Relaxed structures: SiS2

In SiS2, one S atom in 24 was replaced by C, Ge or I. All runs used one cell of 36 atoms, in which the atoms and the lattice relaxed.

SiS2 (Ibam), relaxed in r2SCAN+D3(BJ)-ATM:
{"group": "Ibam", "cell": {"a": 5.528, "b": 9.653, "c": 5.522}, "sites": [["S", "8j", 0.2104, 0.1174, 0], ["Si", "4a", 0, 0, 0.25]]}

SiS2 (Ibam), relaxed in HSE06+D3(BJ):
{"group": "Ibam", "cell": {"a": 5.315, "b": 9.535, "c": 5.496}, "sites": [["S", "8j", 0.2178, 0.1187, 0], ["Si", "4a", 0, 0, 0.25]]}

C substituting for S in SiS2 (Ibam), 1 in 24, spin-polarized, relaxed in r2SCAN+D3(BJ):
36
Lattice="2.7241 -4.7818 8.291 2.7241 -4.7818 -8.291 10.9145 0.01 0" pbc="T T T"
Si 2.754 -4.752 -6.933
Si 8.161 -4.722 -6.911
S 12.514 -5.904 -5.527
S 6.94 -5.795 -5.527
C 3.559 -3.905 -5.527
S 9.354 -3.626 -5.527
Si 2.754 -4.752 -4.121
Si 8.161 -4.722 -4.144
S 3.947 -5.878 -2.763
S 9.315 -5.89 -2.784
S 7.041 -3.577 -2.74
S 12.495 -3.641 -2.728
Si 2.769 -4.779 -1.37
Si 8.18 -4.758 -1.38
S 9.765 -8.359 -0.024
S 15.219 -8.423 -0.036
S 6.982 -5.886 -0.025
S 12.532 -5.935 -0.007
S 9.363 -3.679 0.026
S 3.912 -3.645 0.025
S 1.223 -1.096 -0.001
S 6.591 -1.109 0.021
Si 2.764 -4.814 1.384
Si 8.15 -4.794 1.38
S 9.232 -6.001 2.764
S 3.941 -5.939 2.764
S 12.488 -3.702 2.764
S 7.028 -3.621 2.764
Si 2.764 -4.814 4.143
Si 8.15 -4.794 4.147
S 12.532 -5.935 5.535
S 9.363 -3.679 5.501
S 3.912 -3.645 5.503
S 6.982 -5.886 5.552
Si 2.769 -4.779 6.897
Si 8.18 -4.758 6.907

C substituting for S in SiS2 (Ibam), 1 in 24, spin-polarized, relaxed in rVV10:
36
Lattice="2.7105 -4.7558 8.4045 2.7105 -4.7558 -8.4045 10.8514 0.0051 0" pbc="T T T"
Si 2.754 -4.726 -7.024
Si 8.11 -4.694 -7.006
S 12.429 -5.9 -5.603
S 6.87 -5.773 -5.603
C 3.555 -3.885 -5.603
S 9.323 -3.595 -5.603
Si 2.754 -4.726 -4.182
Si 8.11 -4.694 -4.2
S 3.954 -5.864 -2.8
S 9.282 -5.87 -2.823
S 12.412 -3.614 -2.77
S 6.978 -3.54 -2.777
Si 2.76 -4.755 -1.39
Si 8.134 -4.73 -1.399
S 15.123 -8.369 -0.031
S 9.688 -8.296 -0.024
S 6.919 -5.868 -0.028
S 12.444 -5.924 -0.01
S 3.913 -3.61 0.026
S 9.33 -3.645 0.029
S 1.243 -1.108 -0.002
S 6.572 -1.114 0.022
Si 2.752 -4.792 1.402
Si 8.098 -4.77 1.398
S 9.182 -5.996 2.801
S 3.946 -5.925 2.801
S 12.396 -3.68 2.801
S 6.97 -3.577 2.801
Si 2.752 -4.792 4.201
Si 8.098 -4.77 4.205
S 6.919 -5.868 5.631
S 12.444 -5.924 5.613
S 3.913 -3.61 5.577
S 9.33 -3.645 5.574
Si 2.76 -4.755 6.993
Si 8.134 -4.73 7.002

C substituting for S in SiS2 (Ibam), 1 in 24, spin-polarized, relaxed in r2SCAN+D3(BJ)-ATM:
36
Lattice="2.7399 -4.8052 8.2978 2.7399 -4.8052 -8.2978 10.9778 0.0101 0" pbc="T T T"
Si 2.768 -4.776 -6.939
Si 8.209 -4.745 -6.917
S 12.592 -5.93 -5.532
S 6.991 -5.82 -5.532
C 3.57 -3.93 -5.532
S 9.402 -3.648 -5.532
Si 2.768 -4.776 -4.125
Si 8.209 -4.745 -4.147
S 3.963 -5.901 -2.765
S 9.36 -5.916 -2.786
S 12.573 -3.664 -2.73
S 7.09 -3.599 -2.743
Si 2.786 -4.802 -1.371
Si 8.227 -4.782 -1.381
S 15.313 -8.469 -0.036
S 9.83 -8.404 -0.023
S 12.615 -5.959 -0.007
S 7.028 -5.909 -0.025
S 3.927 -3.666 0.024
S 9.41 -3.703 0.026
S 1.223 -1.095 -0.001
S 6.62 -1.11 0.02
Si 2.781 -4.836 1.385
Si 8.196 -4.818 1.381
S 3.958 -5.961 2.766
S 9.279 -6.025 2.766
S 12.569 -3.724 2.766
S 7.075 -3.645 2.766
Si 2.781 -4.836 4.147
Si 8.196 -4.818 4.151
S 12.615 -5.959 5.539
S 3.927 -3.666 5.508
S 9.41 -3.703 5.506
S 7.028 -5.909 5.557
Si 2.786 -4.802 6.903
Si 8.227 -4.782 6.913

C substituting for S in SiS2 (Ibam), 1 in 24, spin-polarized, relaxed in HSE06+D3(BJ):
36
Lattice="2.6332 -4.7492 8.2612 2.6332 -4.7492 -8.2612 10.5478 0.0087 0" pbc="T T T"
Si 2.673 -4.719 -6.909
Si 7.884 -4.689 -6.886
S 12.072 -5.865 -5.507
S 6.665 -5.758 -5.507
C 3.484 -3.875 -5.507
S 9.072 -3.596 -5.507
Si 2.673 -4.719 -4.105
Si 7.884 -4.689 -4.129
S 9.034 -5.857 -2.776
S 3.849 -5.849 -2.747
S 12.049 -3.608 -2.722
S 6.772 -3.546 -2.729
Si 2.676 -4.747 -1.364
Si 7.907 -4.726 -1.375
S 14.682 -8.357 -0.032
S 9.406 -8.295 -0.025
S 6.719 -5.856 -0.026
S 12.076 -5.902 -0.009
S 3.809 -3.612 0.028
S 9.081 -3.646 0.027
S 1.216 -1.1 -0.007
S 6.401 -1.108 0.023
Si 2.667 -4.783 1.379
Si 7.875 -4.762 1.375
S 8.947 -5.972 2.754
S 3.838 -5.909 2.754
S 12.03 -3.675 2.754
S 6.762 -3.587 2.754
Si 2.667 -4.783 4.128
Si 7.875 -4.762 4.132
S 6.719 -5.856 5.533
S 12.076 -5.902 5.517
S 3.809 -3.612 5.479
S 9.081 -3.646 5.48
Si 2.676 -4.747 6.871
Si 7.907 -4.726 6.882

Ge substituting for S in SiS2 (Ibam), 1 in 24, relaxed in r2SCAN+D3(BJ):
36
Lattice="2.5158 -5.0776 8.3108 2.5158 -5.0776 -8.3108 10.2874 0.1241 0" pbc="T T T"
Si 2.811 -5.249 -6.958
Si 7.395 -4.814 -6.966
S 11.88 -6.197 -5.541
S 6.025 -5.785 -5.541
Ge 4.283 -3.9 -5.541
S 8.588 -3.782 -5.541
Si 2.811 -5.249 -4.123
Si 7.395 -4.814 -4.115
S 8.529 -6.096 -2.866
S 11.817 -3.974 -2.799
S 6.345 -3.699 -2.663
S 3.718 -6.515 -2.621
Si 12.86 -5.123 -1.365
Si 7.533 -4.935 -1.367
S 8.861 -8.777 -0.107
S 8.726 -3.737 -0.073
S 1.202 -1.437 -0.149
S 14.333 -9.052 0.029
S 3.705 -4.052 -0.002
S 11.671 -6.2 0.052
S 6.534 -6.125 0.077
S 6.013 -1.018 0.096
Si 2.59 -5.192 1.39
Si 7.657 -4.864 1.385
S 3.689 -6.403 2.77
S 8.888 -5.902 2.77
S 11.834 -3.834 2.77
S 6.486 -3.732 2.77
Si 2.59 -5.192 4.15
Si 7.657 -4.864 4.155
S 11.671 -6.2 5.489
S 6.534 -6.125 5.464
S 3.705 -4.052 5.542
S 8.726 -3.737 5.613
Si 12.86 -5.123 6.906
Si 7.533 -4.935 6.907

Ge substituting for S in SiS2 (Ibam), 1 in 24, relaxed in rVV10:
36
Lattice="2.52 -4.9922 8.4319 2.52 -4.9922 -8.4319 10.3498 0.1443 0" pbc="T T T"
Si 2.769 -5.14 -7.058
Si 7.46 -4.738 -7.065
S 11.887 -6.083 -5.621
S 6.073 -5.706 -5.621
Ge 4.26 -3.748 -5.621
S 8.683 -3.711 -5.621
Si 2.769 -5.14 -4.184
Si 7.46 -4.738 -4.177
S 8.597 -6.027 -2.895
S 11.822 -3.862 -2.813
S 3.708 -6.428 -2.676
S 6.388 -3.606 -2.715
Si 12.905 -5.022 -1.384
Si 7.58 -4.847 -1.387
S 8.908 -8.598 -0.095
S 8.787 -3.631 -0.08
S 1.188 -1.436 -0.135
S 14.342 -8.854 0.003
S 3.722 -3.966 -0.012
S 11.724 -6.114 0.069
S 6.557 -6.028 0.085
S 6.077 -1.035 0.084
Si 2.613 -5.118 1.409
Si 7.699 -4.75 1.404
S 3.732 -6.339 2.811
S 8.955 -5.782 2.811
S 11.914 -3.729 2.811
S 6.506 -3.615 2.811
Si 2.613 -5.118 4.213
Si 7.699 -4.75 4.217
S 6.557 -6.028 5.536
S 11.724 -6.114 5.553
S 3.722 -3.966 5.633
S 8.787 -3.631 5.701
Si 12.905 -5.022 7.005
Si 7.58 -4.847 7.008

Ge substituting for S in SiS2 (Ibam), 1 in 24, relaxed in r2SCAN+D3(BJ)-ATM:
36
Lattice="2.5331 -5.1099 8.3176 2.5331 -5.1099 -8.3176 10.3448 0.1182 0" pbc="T T T"
Si 2.842 -5.292 -6.964
Si 7.428 -4.839 -6.972
S 11.973 -6.249 -5.545
S 6.061 -5.813 -5.545
Ge 4.311 -3.938 -5.545
S 8.616 -3.802 -5.545
Si 2.842 -5.292 -4.126
Si 7.428 -4.839 -4.118
S 8.565 -6.122 -2.872
S 11.902 -4.022 -2.806
S 6.381 -3.726 -2.662
S 3.745 -6.555 -2.619
Si 12.941 -5.167 -1.367
Si 7.572 -4.963 -1.368
S 1.212 -1.445 -0.153
S 8.914 -8.835 -0.111
S 8.769 -3.77 -0.073
S 14.435 -9.132 0.033
S 3.725 -4.087 -0.001
S 6.577 -6.157 0.076
S 11.749 -6.242 0.05
S 6.032 -1.012 0.1
Si 2.608 -5.227 1.392
Si 7.702 -4.898 1.386
S 3.708 -6.436 2.773
S 8.93 -5.938 2.773
S 11.906 -3.877 2.773
S 6.533 -3.764 2.773
Si 2.608 -5.227 4.153
Si 7.702 -4.898 4.159
S 6.577 -6.157 5.469
S 11.749 -6.242 5.495
S 3.725 -4.087 5.546
S 8.769 -3.77 5.618
Si 12.941 -5.167 6.912
Si 7.572 -4.963 6.913

Ge substituting for S in SiS2 (Ibam), 1 in 24, relaxed in HSE06+D3(BJ):
36
Lattice="2.4436 -4.995 8.281 2.4436 -4.995 -8.281 9.9999 0.1257 0" pbc="T T T"
Si 2.705 -5.14 -6.935
Si 7.206 -4.757 -6.937
S 11.498 -6.087 -5.521
S 5.848 -5.728 -5.521
Ge 4.172 -3.788 -5.521
S 8.397 -3.724 -5.521
Si 2.705 -5.14 -4.107
Si 7.206 -4.757 -4.104
S 8.329 -6.033 -2.849
S 11.432 -3.876 -2.779
S 6.155 -3.641 -2.662
S 3.619 -6.405 -2.622
Si 12.483 -5.023 -1.359
Si 7.329 -4.872 -1.364
S 8.598 -8.636 -0.098
S 8.506 -3.666 -0.075
S 1.175 -1.41 -0.139
S 13.875 -8.871 0.019
S 3.617 -3.952 -0.009
S 6.333 -6.056 0.078
S 11.318 -6.108 0.059
S 5.886 -1.038 0.089
Si 2.524 -5.099 1.385
Si 7.444 -4.788 1.379
S 3.619 -6.308 2.76
S 8.671 -5.82 2.76
S 6.277 -3.657 2.76
S 11.492 -3.738 2.76
Si 2.524 -5.099 4.136
Si 7.444 -4.788 4.141
S 6.333 -6.056 5.442
S 11.318 -6.108 5.461
S 3.617 -3.952 5.529
S 8.506 -3.666 5.596
Si 12.483 -5.023 6.88
Si 7.329 -4.872 6.885

I substituting for S in SiS2 (Ibam), 1 in 24, spin-polarized, relaxed in r2SCAN+D3(BJ):
36
Lattice="2.7256 -4.8965 8.3512 2.7256 -4.8965 -8.3512 11.0067 0.0541 0" pbc="T T T"
Si 13.667 -4.926 -7.085
Si 8.233 -4.901 -6.958
S 7.121 -6.077 -5.567
S 12.576 -5.979 -5.567
S 9.374 -3.752 -5.567
I 4.261 -3.475 -5.567
Si 8.233 -4.901 -4.176
Si 13.667 -4.926 -4.05
S 9.379 -6.016 -2.766
S 7.058 -3.755 -2.809
S 3.808 -6.14 -2.672
S 12.493 -3.778 -2.687
Si 8.233 -4.844 -1.398
Si 13.676 -4.901 -1.32
S 15.219 -8.674 -0.097
S 1.082 -1.243 -0.111
S 9.784 -8.652 0.025
S 7.105 -5.956 0.029
S 3.863 -3.792 0.004
S 9.393 -3.668 -0.043
S 6.653 -1.119 -0.018
S 12.527 -6.007 0.089
Si 8.271 -4.785 1.384
Si 13.723 -4.845 1.414
S 3.879 -6.041 2.784
S 9.486 -5.855 2.784
S 7.103 -3.672 2.784
S 12.604 -3.662 2.784
Si 8.271 -4.785 4.183
Si 13.723 -4.845 4.154
S 7.105 -5.956 5.539
S 12.527 -6.007 5.478
S 3.863 -3.792 5.563
S 9.393 -3.668 5.61
Si 13.676 -4.901 6.888
Si 8.233 -4.844 6.965

I substituting for S in SiS2 (Ibam), 1 in 24, spin-polarized, relaxed in rVV10:
36
Lattice="2.7084 -4.8667 8.4635 2.7084 -4.8667 -8.4635 10.9339 0.0518 0" pbc="T T T"
Si 13.574 -4.903 -7.176
Si 8.174 -4.876 -7.052
S 7.052 -6.068 -5.642
S 12.46 -5.97 -5.642
S 9.324 -3.711 -5.642
I 4.263 -3.426 -5.642
Si 8.174 -4.876 -4.233
Si 13.574 -4.903 -4.109
S 9.333 -6.001 -2.804
S 6.981 -3.723 -2.847
S 3.805 -6.125 -2.709
S 12.39 -3.738 -2.723
Si 8.173 -4.819 -1.417
Si 13.59 -4.871 -1.341
S 15.099 -8.605 -0.099
S 9.349 -3.626 -0.051
S 1.096 -1.258 -0.112
S 9.689 -8.589 0.026
S 7.04 -5.942 0.036
S 3.867 -3.75 0.002
S 6.625 -1.135 -0.017
S 12.427 -5.985 0.091
Si 2.707 -4.865 1.432
Si 8.221 -4.75 1.402
S 3.878 -6.021 2.821
S 9.46 -5.82 2.821
S 7.036 -3.63 2.821
S 12.513 -3.616 2.821
Si 2.707 -4.865 4.211
Si 8.221 -4.75 4.241
S 12.427 -5.985 5.552
S 7.04 -5.942 5.607
S 3.867 -3.75 5.641
S 9.349 -3.626 5.693
Si 13.59 -4.871 6.983
Si 8.173 -4.819 7.059

I substituting for S in SiS2 (Ibam), 1 in 24, spin-polarized, relaxed in r2SCAN+D3(BJ)-ATM:
36
Lattice="2.7409 -4.9208 8.3586 2.7409 -4.9208 -8.3586 11.0728 0.0568 0" pbc="T T T"
Si 13.749 -4.946 -7.092
Si 8.284 -4.922 -6.965
S 7.171 -6.098 -5.572
S 12.659 -5.998 -5.572
S 9.424 -3.773 -5.572
I 4.28 -3.496 -5.572
Si 8.284 -4.922 -4.18
Si 13.749 -4.946 -4.053
S 9.429 -6.037 -2.768
S 7.109 -3.777 -2.811
S 3.819 -6.167 -2.674
S 12.574 -3.799 -2.688
Si 8.283 -4.866 -1.398
Si 13.755 -4.924 -1.321
S 15.315 -8.72 -0.098
S 1.078 -1.246 -0.112
S 9.85 -8.697 0.025
S 7.155 -5.98 0.028
S 3.876 -3.818 0.005
S 9.441 -3.69 -0.041
S 6.689 -1.116 -0.018
S 12.606 -6.03 0.09
Si 13.803 -4.868 1.415
Si 8.319 -4.809 1.386
S 3.892 -6.067 2.786
S 9.532 -5.882 2.786
S 7.153 -3.695 2.786
S 12.684 -3.684 2.786
Si 13.803 -4.868 4.157
Si 8.319 -4.809 4.186
S 7.155 -5.98 5.545
S 12.606 -6.03 5.483
S 3.876 -3.818 5.568
S 9.441 -3.69 5.613
Si 13.755 -4.924 6.894
Si 8.283 -4.866 6.971

I substituting for S in SiS2 (Ibam), 1 in 24, spin-polarized, relaxed in HSE06+D3(BJ):
36
Lattice="2.6356 -4.8535 8.3156 2.6356 -4.8535 -8.3156 10.6223 0.0419 0" pbc="T T T"
Si 13.196 -4.89 -7.046
Si 7.949 -4.867 -6.93
S 6.842 -6.042 -5.544
S 12.108 -5.953 -5.544
S 9.079 -3.715 -5.544
I 4.134 -3.424 -5.544
Si 7.949 -4.867 -4.158
Si 13.196 -4.89 -4.042
S 9.089 -5.985 -2.757
S 6.781 -3.724 -2.793
S 3.72 -6.083 -2.666
S 12.035 -3.733 -2.683
Si 7.949 -4.817 -1.391
Si 13.207 -4.859 -1.32
S 14.671 -8.587 -0.089
S 1.084 -1.23 -0.106
S 9.417 -8.578 0.021
S 6.83 -5.934 0.028
S 3.77 -3.741 0.004
S 9.1 -3.641 -0.041
S 6.453 -1.132 -0.015
S 12.063 -5.967 0.082
Si 7.987 -4.761 1.379
Si 13.25 -4.806 1.406
S 3.777 -5.994 2.772
S 9.199 -5.827 2.772
S 6.822 -3.652 2.772
S 12.138 -3.624 2.772
Si 13.25 -4.806 4.138
Si 7.987 -4.761 4.165
S 12.063 -5.967 5.461
S 6.83 -5.934 5.515
S 3.77 -3.741 5.539
S 9.1 -3.641 5.585
Si 13.207 -4.859 6.864
Si 7.949 -4.817 6.935
